Computed properties of Sr2Te3 (P-1)

Sr2Te3 was derived from Ba2Se3 (P-1) by replacing Ba by Sr, then replacing Se by Te.

How was it computed?
Our DFT code relaxed the cell in HSE06, with our DFT code's soft PAW datasets, plane waves to 420 eV, Gaussian smearing of 0.02 eV. A copy was also relaxed with r2SCAN (our DFT code), the machine-learned potential PET-MAD-S 1.6 and r2SCAN+D3(BJ) (VASP).

Computing times, on virtual CPUs of a shared AMD EPYC server
Method | k-points | One run
HSE06 (our DFT code) | 6×5×4 | 84 s on 2 CPUs
r2SCAN (our DFT code) | 6×5×4 | 60 s on 1 CPU
r2SCAN+D3(BJ) (VASP) | 6×5×4 | not given
MGGAC (VASP) | 6×5×4 | not given
HISS (our DFT code) | 4×3×3 | 67 s on 1 CPU
PET-MAD-S 1.6 | n/a | under 1 s on 1 CPU
One run is the wall time to compute the 5-atom cell from scratch, at fixed geometry with those k-points, plus any analysis of its bands, orbitals and charges, which differs between methods. Semilocal runs correct the energies, forces and stresses of HISS (our DFT code) for a coarse k-mesh, and a single run's time leaves them out.

Spin-orbit coupling is left out of the properties listed below, though the crystal holds Te.

Where are the atoms?
The crystal is triclinic (P-1). Its primitive cell in fractional coordinates:
a, b, c = 4.999, 5.884, 6.824 Å; α, β, γ = 86.52°, 78.38°, 73.87°
Te 0 0 0
Te 0.2995 0.316 0.7241
Te 0.7005 0.684 0.2759
Sr 0.3389 0.2783 0.2358
Sr 0.6611 0.7217 0.7642

Sr has 7 Te at 3.32 to 3.53 Å.

What does the calculation predict?
Property | HSE06 | r2SCAN | PET-MAD-S 1.6 | r2SCAN+D3(BJ)
Band gap (eV) | 1.36 | 0.99 | n/a | 0.97
Formation energy (eV/atom) | −1.460 | −1.522 | −1.550 | −1.528
Volume per atom (Å³) | 37.78 | 38.05 | 37.72 | 37.21
Bulk modulus (GPa) | n/a | n/a | 32 | n/a
Harmonic-mean electron mass (m_e) | 0.215 | 0.216 | n/a | 0.198
Shear modulus (GPa) | n/a | n/a | 13 | n/a
Debye temperature from elasticity (K) | n/a | n/a | 163 | n/a

The cohesive energies that follow leave out zero-point motion and spin-orbit coupling. Auxiliary-field quantum Monte Carlo (AFQMC, in our DFT code with VASP) gives a cohesive energy of 3.58 ± 0.08 eV/atom at the HSE06 geometry, while PBEsol gives 3.70, r2SCAN gives 3.60, Hartree-Fock gives 2.23 and the RPA on Hartree-Fock's orbitals gives 3.31.

What is known of its stability?
At 0 K, PBEsol in our DFT code finds no imaginary vibration at the zone centre.